Crystal record: RbNaAl2Si2 (P4mm)

The starting structure is a calculated one from the Open Quantum Materials Database.

How was it computed?
We optimised the atoms and lattice with plane-wave r2SCAN in VASP, keeping the symmetry. For comparison we relaxed it with PBEsol (VASP), the machine-learned potential PET-OMat-S and BEEF-vdW (VASP).

Computing times, on virtual CPUs of a shared Intel Xeon server
Method | k-points | One run
r2SCAN (VASP) | 9×9×5 | not given
r2SCAN (GPAW) | 9×9×5 | 2.8 min on 2 CPUs
PBEsol (VASP) | 9×9×5 | not given
BEEF-vdW (VASP) | 9×9×5 | not given
SCAN (GPAW) | 9×9×5 | 3.1 min on 2 CPUs
HSE06 (VASP) | 8×8×6 | not given
HSE12s (VASP) | 5×5×3 | not given
PET-OMat-S | n/a | under 1 s on 1 CPU
One run is the wall time to compute the 6-atom cell from scratch, at fixed geometry with those k-points, plus any analysis of its bands, orbitals and charges, which differs between methods. HSE06 (VASP) takes its exact exchange from every second k-point along each axis.

BEEF-vdW is a GGA with nonlocal correlation for dispersion forces, fitted with surface chemistry in mind.

Where are the atoms?
The crystal is tetragonal (P4mm). Its primitive cell in POSCAR format:
RbNaAl2Si2
1.0
4.1655 0 0
0 4.1655 0
0 0 8.6722
Na Al Si Rb
1 2 2 1
Direct
0.5 0.5 0.3378
0.5 0 0.62
0 0.5 0.62
0 0 0.4418
0.5 0.5 0.7894
0 0 0.9979

What does the calculation predict?
Method | Formation energy (eV/atom) | Volume per atom (Å³) | Bulk modulus (GPa)
r2SCAN | −0.120 | 25.08 | n/a
PBEsol | −0.073 | 24.56 | n/a
PET-OMat-S | −0.067 | 25.90 | 15
BEEF-vdW | −0.051 | 25.60 | n/a

It has no band gap in r2SCAN. It has none in HSE06 either.

What is known of its stability?
At 0 K, PET-OMat-S finds no imaginary vibration in a supercell of 24 atoms.